Relaxed structures: LiCH3O3

In LiCH3O3, every O atom was replaced by S or Se. Each began in the structure of LiCH3O3, and the atoms and the lattice relaxed within its symmetry.

LiCH3O3 (Pna21), relaxed in r2SCAN+D3(BJ):
{"group": "Pna2_1", "cell": {"a": 9.895, "b": 6.235, "c": 4.779}, "sites": [["C", "4a", 0.2012, 0.1091, 0.2462], ["H", "4a", 0.02, 0.5202, 0.3448], ["H", "4a", 0.1277, 0.604, 0.1247], ["H", "4a", 0.2081, 0.6508, 0.6235], ["Li", "4a", 0.0512, 0.1144, 0.7291], ["O", "4a", 0.0302, 0.6055, 0.1739], ["O", "4a", 0.0926, 0.0804, 0.1158], ["O", "4a", 0.2139, 0.0951, 0.5073]]}

LiCH3O3 (Pna21), relaxed in r2SCAN+D4:
{"group": "Pna2_1", "cell": {"a": 9.915, "b": 6.278, "c": 4.77}, "sites": [["C", "4a", 0.2001, 0.1088, 0.2466], ["H", "4a", 0.02, 0.5209, 0.3439], ["H", "4a", 0.1276, 0.6046, 0.1244], ["H", "4a", 0.2097, 0.6502, 0.6226], ["Li", "4a", 0.051, 0.1151, 0.7292], ["O", "4a", 0.0303, 0.6061, 0.1732], ["O", "4a", 0.0914, 0.0801, 0.1171], ["O", "4a", 0.2136, 0.0953, 0.5081]]}

LiCH3S3 (Pna21), relaxed in r2SCAN+D4:
{"group": "Pna2_1", "cell": {"a": 12.013, "b": 8.196, "c": 5.991}, "sites": [["C", "4a", 0.2042, 0.0748, 0.2675], ["H", "4a", 0.0135, 0.4335, 0.8201], ["H", "4a", 0.0758, 0.6332, 0.0667], ["H", "4a", 0.2262, 0.598, 0.6551], ["Li", "4a", 0.0738, 0.0814, 0.7525], ["S", "4a", 0.034, 0.3614, 0.6219], ["S", "4a", 0.0776, 0.1039, 0.1553], ["S", "4a", 0.2379, 0.0188, 0.5261]]}

LiCH3Se3 (Pna21), relaxed in PBE+D3(BJ):
{"group": "Pna2_1", "cell": {"a": 12.375, "b": 8.195, "c": 6.337}, "sites": [["C", "4a", 0.2043, 0.0738, 0.2691], ["H", "4a", 0.0168, 0.4456, 0.8155], ["H", "4a", 0.0805, 0.6248, 0.0611], ["H", "4a", 0.2275, 0.5922, 0.6615], ["Li", "4a", 0.0758, 0.0798, 0.7597], ["Se", "4a", 0.0387, 0.3647, 0.6091], ["Se", "4a", 0.0716, 0.1194, 0.1557], ["Se", "4a", 0.2406, 0.008, 0.5335]]}

LiCH3Se3 (Pna21), relaxed in r2SCAN+D4:
{"group": "Pna2_1", "cell": {"a": 12.526, "b": 8.572, "c": 6.321}, "sites": [["C", "4a", 0.2043, 0.0702, 0.27], ["H", "4a", 0.0213, 0.4351, 0.8165], ["H", "4a", 0.0712, 0.633, 0.0576], ["H", "4a", 0.2294, 0.5888, 0.6619], ["Li", "4a", 0.0761, 0.0801, 0.7567], ["Se", "4a", 0.0439, 0.3601, 0.6119], ["Se", "4a", 0.0732, 0.1107, 0.1576], ["Se", "4a", 0.2411, 0.0082, 0.5331]]}
